Relaxed structures: Al2Cu

In Al2Cu, one Al atom in 18 was replaced by B or Si. All runs used one cell of 27 atoms, in which the atoms and the lattice relaxed.

B substituting for Al in Al2Cu (P-3m1), 1 in 18, relaxed in PBE (VASP):
27
Lattice="4.288 2.4642 -6.1428 4.3209 -2.4947 6.1534 0.0099 -4.9456 -6.1428" pbc="T T T"
Al 5.758 -3.35 -8.085
Al 2.871 -3.231 -8.103
B 4.91 -1.191 -8.05
Cu 4.303 -2.323 -6.248
Cu 5.587 -0.1 -6.248
Cu 5.735 -4.955 -6.134
Cu 8.609 -4.972 -6.12
Cu 2.769 -4.895 -6.148
Al 4.265 -4.09 -4.244
Al 5.736 -1.668 -4.186
Al 2.857 -1.64 -4.202
Al 4.272 0.811 -4.202
Al 1.348 -4.074 -4.079
Al 7.161 -4.139 -4.144
Al 4.312 -5.786 -1.967
Al 1.369 -0.869 -1.96
Al 2.916 -3.31 -1.942
Al 5.77 -3.3 -1.932
Al 7.167 -0.881 -1.932
Al 4.245 -0.807 -1.927
Cu 2.94 -4.993 0.028
Cu 5.746 -4.969 0.023
Cu 4.294 -2.488 0.009
Cu 7.172 -2.497 0.008
Al 2.81 -1.647 1.898
Al 4.3 -4.13 1.998
Al 5.705 -1.65 1.956

Si substituting for Al in Al2Cu (P-3m1), 1 in 18, relaxed in PBE (VASP):
{"group": "R3m", "cell": {"a": 8.584, "c": 18.666}, "sites": [["Al", "3a", 0, 0, 0.2165], ["Al", "3a", 0, 0, 0.8837], ["Al", "9b", 0.1102, 0.5551, 0.005], ["Al", "9b", 0.1104, 0.5552, 0.3381], ["Al", "9b", 0.1107, 0.5554, 0.673], ["Al", "18c", 0.0011, 0.3335, 0.55], ["Cu", "9b", 0.2166, 0.1083, 0.4453], ["Cu", "9b", 0.2211, 0.1106, 0.7773], ["Cu", "9b", 0.2217, 0.4435, 0.7781], ["Si", "3a", 0, 0, 0.5497]]}
